Relaxed structures: SrMgPd4Sn2

Films of SrMgPd4Sn2 with (11-20) faces were cut to different thicknesses. Each has the bulk's composition, and bare surfaces. Indices refer to the conventional cell of the ordered crystal (R-3m). The in-plane lattice was held at the bulk's, and all atoms relaxed.

SrMgPd4Sn2 (R-3m), relaxed in r2SCAN+D3(BJ)-ATM:
{"group": "R-3m", "cell": {"a": 4.525, "c": 26.745}, "sites": [["Mg", "3b", 0, 0, 0.5], ["Pd", "6c", 0, 0, 0.1343], ["Pd", "6c", 0, 0, 0.4051], ["Sn", "6c", 0, 0, 0.2393], ["Sr", "3a", 0, 0, 0]]}

The (11-20) surface of SrMgPd4Sn2 (R-3m), 4.5 Å film, relaxed in r2SCAN:
16
Lattice="9.3788 0.0347 0 -2.2239 7.5393 0 0 0 15.259" pbc="T T F"
Mg 4.689 0.017 6.44
Sn 2.216 1.986 6.461
Sr -1.112 3.77 6.531
Sn 4.939 5.588 6.461
Pd 4.828 2.817 6.617
Pd 2.327 4.757 6.617
Pd 7.173 0.767 6.662
Pd -0.018 6.807 6.662
Pd 3.439 0.987 8.642
Pd 1.094 3.038 8.597
Pd 6.061 4.536 8.597
Pd 3.716 6.587 8.642
Sr 0 0 8.728
Sn 6.05 1.818 8.798
Mg 3.577 3.787 8.819
Sn 1.104 5.756 8.798

The (11-20) surface of SrMgPd4Sn2 (R-3m), 4.5 Å film, relaxed in PBEsol:
16
Lattice="9.26 0.0158 0 -2.2107 7.4947 0 0 0 15.259" pbc="T T F"
Mg 4.63 0.008 6.399
Sn 2.168 1.958 6.453
Sr -1.105 3.747 6.52
Sn 4.881 5.553 6.453
Pd 4.757 2.806 6.633
Pd 2.292 4.704 6.633
Pd 7.109 0.757 6.678
Pd -0.06 6.753 6.678
Pd 3.398 0.957 8.626
Pd 1.045 3.006 8.581
Pd 6.004 4.505 8.581
Pd 3.651 6.554 8.626
Sr 0 0 8.739
Sn 5.986 1.806 8.806
Sn 1.063 5.705 8.806
Mg 3.525 3.755 8.86

The (11-20) surface of SrMgPd4Sn2 (R-3m), 4.5 Å film, relaxed in r2SCAN+D3(BJ)-ATM:
16
Lattice="9.2884 0.0155 0 -2.2178 7.5188 0 0 0 15.259" pbc="T T F"
Mg 4.644 0.008 6.439
Sn 2.174 1.969 6.457
Sr -1.109 3.759 6.487
Sn 4.897 5.566 6.457
Pd 4.781 2.802 6.617
Pd 2.289 4.732 6.617
Pd 7.13 0.756 6.664
Pd -0.06 6.778 6.664
Pd 3.398 0.973 8.642
Pd 1.049 3.019 8.595
Pd 6.021 4.516 8.595
Pd 3.672 6.561 8.642
Sr 0 0 8.772
Sn 6.006 1.806 8.802
Mg 3.535 3.767 8.82
Sn 1.065 5.728 8.802

The (11-20) surface of SrMgPd4Sn2 (R-3m), 6.8 Å film, relaxed in r2SCAN:
24
Lattice="9.3788 0.0347 0 -2.2239 7.5393 0 0 0 17.518" pbc="T T F"
Mg 4.689 0.017 6.392
Sr -1.112 3.77 6.444
Sn 2.228 2.021 6.457
Sn 4.927 5.553 6.457
Pd 7.137 0.699 6.626
Pd 4.869 2.843 6.643
Pd 2.285 4.731 6.643
Pd 0.018 6.875 6.626
Sr 0 0 8.759
Pd 3.523 1.04 8.759
Sn 6.21 1.889 8.759
Pd 1.103 2.957 8.759
Mg 3.577 3.787 8.759
Pd 6.052 4.618 8.759
Sn 0.945 5.685 8.759
Pd 3.632 6.534 8.759
Pd 7.137 0.699 10.892
Pd 4.869 2.843 10.875
Pd 2.285 4.731 10.875
Pd 0.018 6.875 10.892
Mg 4.689 0.017 11.126
Sn 2.228 2.021 11.061
Sr -1.112 3.77 11.074
Sn 4.927 5.553 11.061

The (11-20) surface of SrMgPd4Sn2 (R-3m), 6.8 Å film, relaxed in PBEsol:
24
Lattice="9.26 0.0158 0 -2.2107 7.4947 0 0 0 17.518" pbc="T T F"
Mg 4.63 0.008 6.363
Sn 2.183 1.998 6.47
Sr -1.105 3.747 6.457
Sn 4.866 5.513 6.47
Pd 7.073 0.687 6.635
Pd -0.024 6.823 6.635
Pd 4.814 2.817 6.651
Pd 2.235 4.694 6.651
Sr 0 0 8.759
Pd 3.463 1.007 8.759
Sn 6.138 1.861 8.759
Pd 1.058 2.934 8.759
Mg 3.525 3.755 8.759
Pd 5.992 4.577 8.759
Sn 0.912 5.65 8.759
Pd 3.587 6.503 8.759
Pd 7.073 0.687 10.883
Pd 4.814 2.817 10.867
Pd 2.235 4.694 10.867
Pd -0.024 6.823 10.883
Sn 2.183 1.998 11.048
Sn 4.866 5.513 11.048
Sr -1.105 3.747 11.061
Mg 4.63 0.008 11.155

The (11-20) surface of SrMgPd4Sn2 (R-3m), 6.8 Å film, relaxed in r2SCAN+D3(BJ)-ATM:
24
Lattice="9.2884 0.0155 0 -2.2178 7.5188 0 0 0 17.518" pbc="T T F"
Mg 4.644 0.008 6.4
Sr -1.109 3.759 6.417
Sn 2.188 2.006 6.457
Sn 4.883 5.528 6.457
Pd 7.092 0.69 6.622
Pd 4.824 2.822 6.647
Pd 2.247 4.712 6.647
Pd -0.022 6.844 6.622
Sr 0 0 8.759
Pd 3.478 1.025 8.759
Sn 6.165 1.872 8.759
Pd 1.064 2.942 8.759
Mg 3.535 3.767 8.759
Pd 6.006 4.592 8.759
Sn 0.905 5.662 8.759
Pd 3.593 6.509 8.759
Pd 7.092 0.69 10.896
Pd 4.824 2.822 10.871
Pd 2.247 4.712 10.871
Pd -0.022 6.844 10.896
Mg 4.644 0.008 11.118
Sn 2.188 2.006 11.06
Sr -1.109 3.759 11.101
Sn 4.883 5.528 11.06

The (11-20) surface of SrMgPd4Sn2 (R-3m), 9.0 Å film, relaxed in r2SCAN:
32
Lattice="9.3788 0.0347 0 -2.2239 7.5393 0 0 0 19.777" pbc="T T F"
Sn 2.184 2.029 6.387
Sr -1.112 3.77 6.45
Sn 4.971 5.545 6.387
Mg 4.689 0.017 6.488
Pd 7.173 0.683 6.592
Pd -0.018 6.892 6.592
Pd 4.775 2.858 6.697
Pd 2.38 4.716 6.697
Sr 0 0 8.687
Sn 6.188 1.83 8.748
Pd 1.122 3.027 8.739
Pd 6.033 4.547 8.739
Sn 0.967 5.744 8.748
Pd 3.432 1.039 8.757
Pd 3.723 6.535 8.757
Mg 3.577 3.787 8.861
Mg 4.689 0.017 10.916
Pd 7.145 0.778 11.038
Sn 2.079 1.974 11.029
Pd 4.835 2.765 11.02
Pd 2.32 4.809 11.02
Sn 5.076 5.6 11.029
Pd 0.01 6.796 11.038
Sr -1.112 3.77 11.09
Pd 3.492 0.946 13.08
Pd 3.663 6.628 13.08
Pd 1.094 3.122 13.185
Pd 6.061 4.452 13.185
Sr 0 0 13.327
Mg 3.577 3.787 13.289
Sn 6.083 1.775 13.39
Sn 1.072 5.799 13.39

The (11-20) surface of SrMgPd4Sn2 (R-3m), 9.0 Å film, relaxed in PBEsol:
32
Lattice="9.26 0.0158 0 -2.2107 7.4947 0 0 0 19.777" pbc="T T F"
Sn 2.137 2.004 6.407
Sn 4.912 5.507 6.407
Mg 4.63 0.008 6.465
Sr -1.105 3.747 6.469
Pd 7.11 0.674 6.614
Pd -0.06 6.837 6.614
Pd 4.725 2.831 6.711
Pd 2.324 4.68 6.711
Sr 0 0 8.706
Pd 1.075 3 8.74
Pd 5.974 4.511 8.74
Pd 3.368 1.016 8.754
Sn 6.116 1.808 8.761
Sn 0.933 5.702 8.761
Pd 3.681 6.495 8.754
Mg 3.525 3.755 8.868
Mg 4.63 0.008 10.909
Pd 7.08 0.764 11.037
Sn 2.039 1.955 11.016
Pd 4.786 2.747 11.023
Pd 2.263 4.763 11.023
Sn 5.011 5.555 11.016
Pd -0.03 6.747 11.037
Sr -1.105 3.747 11.071
Pd 3.43 0.933 13.066
Pd 3.62 6.578 13.066
Pd 1.045 3.089 13.163
Pd 6.004 4.421 13.163
Sr 0 0 13.308
Mg 3.525 3.755 13.312
Sn 6.017 1.759 13.37
Sn 1.032 5.751 13.37

The (11-20) surface of SrMgPd4Sn2 (R-3m), 9.0 Å film, relaxed in r2SCAN+D3(BJ)-ATM:
32
Lattice="9.2884 0.0155 0 -2.2178 7.5188 0 0 0 19.777" pbc="T T F"
Sn 2.145 2.012 6.391
Sr -1.109 3.759 6.425
Sn 4.925 5.523 6.391
Mg 4.644 0.008 6.494
Pd 7.126 0.677 6.59
Pd -0.055 6.858 6.59
Pd 4.733 2.838 6.701
Pd 2.338 4.696 6.701
Sr 0 0 8.697
Sn 6.14 1.814 8.749
Pd 1.085 3.009 8.741
Pd 5.986 4.525 8.741
Sn 0.931 5.72 8.749
Pd 3.388 1.026 8.761
Pd 3.683 6.508 8.761
Mg 3.535 3.767 8.864
Mg 4.644 0.008 10.913
Pd 7.095 0.766 11.036
Sn 2.04 1.961 11.028
Pd 4.792 2.749 11.016
Pd 2.279 4.786 11.016
Sn 5.031 5.573 11.028
Pd -0.024 6.769 11.036
Sr -1.109 3.759 11.08
Pd 3.447 0.937 13.076
Pd 3.624 6.598 13.076
Pd 1.054 3.098 13.187
Pd 6.017 4.436 13.187
Mg 3.535 3.767 13.283
Sr 0 0 13.352
Sn 6.034 1.763 13.386
Sn 1.036 5.771 13.386

The (11-20) surface of SrMgPd4Sn2 (R-3m), 11.3 Å film, relaxed in r2SCAN:
40
Lattice="9.3788 0.0347 0 -2.2239 7.5393 0 0 0 22.036" pbc="T T F"
Sn 2.238 1.998 6.423
Sr -1.112 3.77 6.412
Sn 4.917 5.576 6.423
Mg 4.689 0.017 6.473
Pd 7.158 0.712 6.561
Pd -0.003 6.862 6.561
Pd 4.799 2.848 6.688
Pd 2.355 4.726 6.688
Sr 0 0 8.655
Sn 6.218 1.843 8.722
Pd 1.11 3.015 8.711
Pd 6.045 4.56 8.711
Sn 0.937 5.731 8.722
Pd 3.488 1.045 8.809
Pd 3.667 6.529 8.809
Mg 3.577 3.787 8.852
Mg 4.689 0.017 11.018
Pd 7.114 0.751 11.018
Sn 2.053 1.976 11.018
Pd 4.875 2.796 11.018
Sr -1.112 3.77 11.018
Pd 2.279 4.778 11.018
Sn 5.102 5.598 11.018
Pd 0.041 6.823 11.018
Pd 3.488 1.045 13.227
Mg 3.577 3.787 13.184
Pd 3.667 6.529 13.227
Sn 6.218 1.843 13.314
Pd 1.11 3.015 13.325
Pd 6.045 4.56 13.325
Sn 0.937 5.731 13.314
Sr 0 0 13.381
Pd 4.799 2.848 15.348
Pd 2.355 4.726 15.348
Pd 7.158 0.712 15.475
Pd -0.003 6.862 15.475
Mg 4.689 0.017 15.563
Sn 2.238 1.998 15.613
Sr -1.112 3.77 15.624
Sn 4.917 5.576 15.613

The (11-20) surface of SrMgPd4Sn2 (R-3m), 11.3 Å film, relaxed in PBEsol:
40
Lattice="9.26 0.0158 0 -2.2107 7.4947 0 0 0 22.036" pbc="T T F"
Sn 2.189 1.978 6.45
Sr -1.105 3.747 6.44
Sn 4.86 5.532 6.45
Mg 4.63 0.008 6.452
Pd 7.091 0.697 6.592
Pd -0.042 6.813 6.592
Pd 4.75 2.822 6.706
Pd 2.3 4.689 6.706
Sr 0 0 8.678
Sn 6.145 1.82 8.742
Pd 1.064 2.988 8.725
Pd 5.985 4.522 8.725
Sn 0.905 5.691 8.742
Pd 3.42 1.016 8.814
Pd 3.63 6.495 8.814
Mg 3.525 3.755 8.862
Mg 4.63 0.008 11.018
Pd 7.055 0.736 11.018
Sn 2.012 1.958 11.018
Pd 4.826 2.769 11.018
Sr -1.105 3.747 11.018
Pd 2.223 4.742 11.018
Sn 5.037 5.553 11.018
Pd -0.006 6.774 11.018
Pd 3.42 1.016 13.222
Mg 3.525 3.755 13.174
Pd 3.63 6.495 13.222
Sn 6.145 1.82 13.294
Pd 1.064 2.988 13.311
Pd 5.985 4.522 13.311
Sn 0.905 5.691 13.294
Sr 0 0 13.358
Pd 4.75 2.822 15.33
Pd 2.3 4.689 15.33
Pd 7.091 0.697 15.444
Pd -0.042 6.813 15.444
Mg 4.63 0.008 15.584
Sn 2.189 1.978 15.586
Sr -1.105 3.747 15.596
Sn 4.86 5.532 15.586

The (11-20) surface of SrMgPd4Sn2 (R-3m), 11.3 Å film, relaxed in r2SCAN+D3(BJ)-ATM:
40
Lattice="9.2884 0.0155 0 -2.2178 7.5188 0 0 0 22.036" pbc="T T F"
Sn 2.196 1.982 6.429
Sr -1.109 3.759 6.389
Sn 4.874 5.552 6.429
Mg 4.644 0.008 6.483
Pd 7.109 0.704 6.564
Pd -0.039 6.83 6.564
Pd 4.756 2.83 6.693
Pd 2.315 4.705 6.693
Sr 0 0 8.668
Sn 6.166 1.827 8.728
Pd 1.073 2.998 8.717
Pd 5.997 4.536 8.717
Sn 0.904 5.708 8.728
Pd 3.441 1.03 8.817
Pd 3.629 6.504 8.817
Mg 3.535 3.767 8.855
Mg 4.644 0.008 11.018
Pd 7.067 0.738 11.018
Sn 2.018 1.966 11.018
Pd 4.825 2.775 11.018
Sr -1.109 3.759 11.018
Pd 2.245 4.76 11.018
Sn 5.053 5.569 11.018
Pd 0.003 6.796 11.018
Pd 3.441 1.03 13.219
Mg 3.535 3.767 13.181
Pd 3.629 6.504 13.219
Sn 6.166 1.827 13.308
Pd 1.073 2.998 13.319
Pd 5.997 4.536 13.319
Sn 0.904 5.708 13.308
Sr 0 0 13.368
Pd 4.756 2.83 15.343
Pd 2.315 4.705 15.343
Pd 7.109 0.704 15.472
Pd -0.039 6.83 15.472
Mg 4.644 0.008 15.553
Sn 2.196 1.982 15.607
Sr -1.109 3.759 15.646
Sn 4.874 5.552 15.607
